Relaxed structures: Ga3PAs2

A uniaxial stress strained Ga3PAs2 along [0001]. Positive strain is tensile. Indices refer to the conventional cell of the ordered crystal (P3m1). On the cubic axes of the simpler crystal in which P and As aren't told apart, [0001] is of the type <111>. The atoms and the rest of the lattice relaxed, so that the only stress is the imposed one.

Ga3PAs2 (P3m1), relaxed in MS2 (GPAW):
{"group": "P3m1", "cell": {"a": 3.974, "c": 9.738}, "sites": [["As", "1a", 0, 0, 0.2471], ["As", "1c", "2/3", "1/3", 0.5858], ["Ga", "1a", 0, 0, 0.9943], ["Ga", "1b", "1/3", "2/3", 0.6723], ["Ga", "1c", "2/3", "1/3", 0.3335], ["P", "1b", "1/3", "2/3", 0.9169]]}

Ga3PAs2 (P3m1), +0.5% uniaxial strain along [0001], relaxed in r2SCAN (VASP):
{"group": "P3m1", "cell": {"a": 3.951, "c": 9.741}, "sites": [["As", "1a", 0, 0, 0.2467], ["As", "1c", "2/3", "1/3", 0.5858], ["Ga", "1a", 0, 0, 0.9941], ["Ga", "1b", "1/3", "2/3", 0.6732], ["Ga", "1c", "2/3", "1/3", 0.3338], ["P", "1b", "1/3", "2/3", 0.9164]]}

Ga3PAs2 (P3m1), +0.5% uniaxial strain along [0001], relaxed in PBEsol (Quantum ESPRESSO):
{"group": "P3m1", "cell": {"a": 3.946, "c": 9.726}, "sites": [["As", "1a", 0, 0, 0.2464], ["As", "1c", "2/3", "1/3", 0.586], ["Ga", "1a", 0, 0, 0.9936], ["Ga", "1b", "1/3", "2/3", 0.6737], ["Ga", "1c", "2/3", "1/3", 0.3338], ["P", "1b", "1/3", "2/3", 0.9166]]}

Ga3PAs2 (P3m1), +0.5% uniaxial strain along [0001], relaxed in MS2 (GPAW):
{"group": "P3m1", "cell": {"a": 3.97, "c": 9.787}, "sites": [["As", "1a", 0, 0, 0.2468], ["As", "1c", "2/3", "1/3", 0.5856], ["Ga", "1a", 0, 0, 0.9946], ["Ga", "1b", "1/3", "2/3", 0.6726], ["Ga", "1c", "2/3", "1/3", 0.3338], ["P", "1b", "1/3", "2/3", 0.9166]]}

Ga3PAs2 (P3m1), +1% uniaxial strain along [0001], relaxed in r2SCAN (VASP):
{"group": "P3m1", "cell": {"a": 3.948, "c": 9.789}, "sites": [["As", "1a", 0, 0, 0.2465], ["As", "1c", "2/3", "1/3", 0.5856], ["Ga", "1a", 0, 0, 0.9942], ["Ga", "1b", "1/3", "2/3", 0.6735], ["Ga", "1c", "2/3", "1/3", 0.334], ["P", "1b", "1/3", "2/3", 0.9162]]}

Ga3PAs2 (P3m1), +1% uniaxial strain along [0001], relaxed in PBEsol (Quantum ESPRESSO):
{"group": "P3m1", "cell": {"a": 3.943, "c": 9.775}, "sites": [["As", "1a", 0, 0, 0.2461], ["As", "1c", "2/3", "1/3", 0.5857], ["Ga", "1a", 0, 0, 0.9938], ["Ga", "1b", "1/3", "2/3", 0.674], ["Ga", "1c", "2/3", "1/3", 0.334], ["P", "1b", "1/3", "2/3", 0.9164]]}

Ga3PAs2 (P3m1), +1% uniaxial strain along [0001], relaxed in MS2 (GPAW):
{"group": "P3m1", "cell": {"a": 3.967, "c": 9.836}, "sites": [["As", "1a", 0, 0, 0.2466], ["As", "1c", "2/3", "1/3", 0.5853], ["Ga", "1a", 0, 0, 0.9948], ["Ga", "1b", "1/3", "2/3", 0.6729], ["Ga", "1c", "2/3", "1/3", 0.334], ["P", "1b", "1/3", "2/3", 0.9163]]}

Ga3PAs2 (P3m1), +1.5% uniaxial strain along [0001], relaxed in r2SCAN (VASP):
{"group": "P3m1", "cell": {"a": 3.945, "c": 9.838}, "sites": [["As", "1a", 0, 0, 0.2462], ["As", "1c", "2/3", "1/3", 0.5855], ["Ga", "1a", 0, 0, 0.9944], ["Ga", "1b", "1/3", "2/3", 0.6738], ["Ga", "1c", "2/3", "1/3", 0.3342], ["P", "1b", "1/3", "2/3", 0.916]]}

Ga3PAs2 (P3m1), +1.5% uniaxial strain along [0001], relaxed in PBEsol (Quantum ESPRESSO):
{"group": "P3m1", "cell": {"a": 3.939, "c": 9.823}, "sites": [["As", "1a", 0, 0, 0.2459], ["As", "1c", "2/3", "1/3", 0.5855], ["Ga", "1a", 0, 0, 0.994], ["Ga", "1b", "1/3", "2/3", 0.6742], ["Ga", "1c", "2/3", "1/3", 0.3343], ["P", "1b", "1/3", "2/3", 0.9161]]}

Ga3PAs2 (P3m1), +1.5% uniaxial strain along [0001], relaxed in MS2 (GPAW):
{"group": "P3m1", "cell": {"a": 3.963, "c": 9.885}, "sites": [["As", "1a", 0, 0, 0.2463], ["As", "1c", "2/3", "1/3", 0.5851], ["Ga", "1a", 0, 0, 0.995], ["Ga", "1b", "1/3", "2/3", 0.6732], ["Ga", "1c", "2/3", "1/3", 0.3343], ["P", "1b", "1/3", "2/3", 0.9161]]}

Ga3PAs2 (P3m1), +1.5% uniaxial strain along [0001], other dimensions held, relaxed in r2SCAN (VASP):
{"group": "P3m1", "cell": {"a": 3.955, "c": 9.838}, "sites": [["As", "1a", 0, 0, 0.2464], ["As", "1c", "2/3", "1/3", 0.5856], ["Ga", "1a", 0, 0, 0.9943], ["Ga", "1b", "1/3", "2/3", 0.6736], ["Ga", "1c", "2/3", "1/3", 0.3341], ["P", "1b", "1/3", "2/3", 0.916]]}

Ga3PAs2 (P3m1), +1.5% uniaxial strain along [0001], other dimensions held, relaxed in PBEsol (Quantum ESPRESSO):
{"group": "P3m1", "cell": {"a": 3.95, "c": 9.823}, "sites": [["As", "1a", 0, 0, 0.2461], ["As", "1c", "2/3", "1/3", 0.5856], ["Ga", "1a", 0, 0, 0.9939], ["Ga", "1b", "1/3", "2/3", 0.674], ["Ga", "1c", "2/3", "1/3", 0.3342], ["P", "1b", "1/3", "2/3", 0.9162]]}

Ga3PAs2 (P3m1), +1.5% uniaxial strain along [0001], other dimensions held, relaxed in MS2 (GPAW):
{"group": "P3m1", "cell": {"a": 3.974, "c": 9.885}, "sites": [["As", "1a", 0, 0, 0.2465], ["As", "1c", "2/3", "1/3", 0.5852], ["Ga", "1a", 0, 0, 0.9949], ["Ga", "1b", "1/3", "2/3", 0.673], ["Ga", "1c", "2/3", "1/3", 0.3341], ["P", "1b", "1/3", "2/3", 0.9162]]}
